Tetragonal MnCu14Sn from first principles

This crystal was built from MnNi14Sn (P4/mmm) by replacing Ni by Cu.

Structure relaxed by r2SCAN in a DFT program. Also run on that structure: the hybrid HSE06. Relaxed separately: PBEsol and the machine-learned potential MACE-MPA-0.

Computing times, on virtual CPUs of a shared AMD EPYC server
Method | k-points | One run
r2SCAN | 6×6×4 | 1.7 min on 2 CPUs
PBEsol | 6×6×4 | 1.9 min on 1 CPU
HSE06 | 6×6×4 | 68 s on 16 CPUs
MACE-MPA-0 | n/a | under 1 s on 1 CPU
One run is the wall time to compute the 16-atom cell from scratch, at fixed geometry with those k-points, plus any analysis of its bands, orbitals and charges, which differs between methods.

r2SCAN tends to overstate a metal's moments. The formation energy's elemental references include antiferromagnetic fcc Mn. HSE06 tends to make a metal's bands too wide and its moments too large, so a GGA is often nearer to measurement. The density of states is a broadened average over interpolated bands, and can be 20% or more from the value at the Fermi level itself. The spins were started parallel, and another order may lie lower.

{"space_group": "P4/mmm (No. 123)", "abc_angstrom": [5.225, 5.225, 7.22], "angles": [90, 90, 90], "sites": [["Mn", "1a", 0, 0, 0], ["Cu", "1b", 0, 0, 0.5], ["Cu", "1d", 0.5, 0.5, 0.5], ["Cu", "2e", 0, 0.5, 0.5], ["Cu", "2f", 0, 0.5, 0], ["Cu", "8r", 0.2458, 0.2458, 0.2629], ["Sn", "1c", 0.5, 0.5, 0]]}

At 0 K, PBEsol finds no imaginary vibration at the zone centre. In r2SCAN it is unstable against its elements.

Property | r2SCAN | HSE06 | PBEsol | MACE-MPA-0
Formation energy (eV/atom) | 0.023 | n/a | 0.050 | 0.039
Spin moment per atom (μB) | 0.28 | 0.29 | 0.26 | n/a
Volume per atom (Å³) | 12.32 | n/a | 12.11 | 12.80
Bulk modulus (GPa) | n/a | n/a | n/a | 123
Density of states within 0.4 eV of E_F (states/eV per atom) | 0.31 | 0.22 | 0.37 | n/a
Highest phonon at Γ (cm⁻¹) | n/a | n/a | 259 | 235

It has no band gap in r2SCAN. It has none in HSE06 either.